Relaxed structures: HgZnTe2

One point defect at a time was put into HgZnTe2: Zn vacancy; Te vacancy. The perfect cell has 32 atoms. Its lattice was held, and the atoms relaxed.

A neutral Zn vacancy in HgZnTe2 (P-4m2), 32-atom cell, relaxed in PBE (VASP):
{"group": "I-42m", "cell": {"a": 12.796, "c": 12.911}, "sites": [["Hg", "16j", 0.0076, 0.2457, 0.2445], ["Te", "8i", 0.1201, 0.1201, 0.1038], ["Te", "8i", 0.1238, 0.1238, 0.6181], ["Te", "16j", 0.1255, 0.3742, 0.8854], ["Zn", "2b", 0, 0, 0.5], ["Zn", "4c", 0, 0.5, 0], ["Zn", "8i", 0.2497, 0.2497, 0.0053]]}

A neutral Te vacancy in HgZnTe2 (P-4m2), 32-atom cell, relaxed in PBE (VASP):
{"group": "Fmm2", "cell": {"a": 18.096, "b": 18.096, "c": 12.911}, "sites": [["Hg", "8d", 0.078, 0, 0.6041], ["Hg", "8d", 0.1303, 0, 0.1177], ["Hg", "16e", 0.1305, 0.243, 0.6327], ["Te", "4a", 0, 0, 0.9908], ["Te", "8b", 0.25, 0.25, 0.4889], ["Te", "8c", 0, 0.2479, 0.9995], ["Te", "8d", 0.2335, 0, 0.5003], ["Te", "16e", 0.1244, 0.1178, 0.7631], ["Te", "16e", 0.127, 0.1247, 0.2599], ["Zn", "8c", 0, 0.1269, 0.8775], ["Zn", "8c", 0, 0.1552, 0.3494], ["Zn", "16e", 0.2487, 0.121, 0.8805]]}
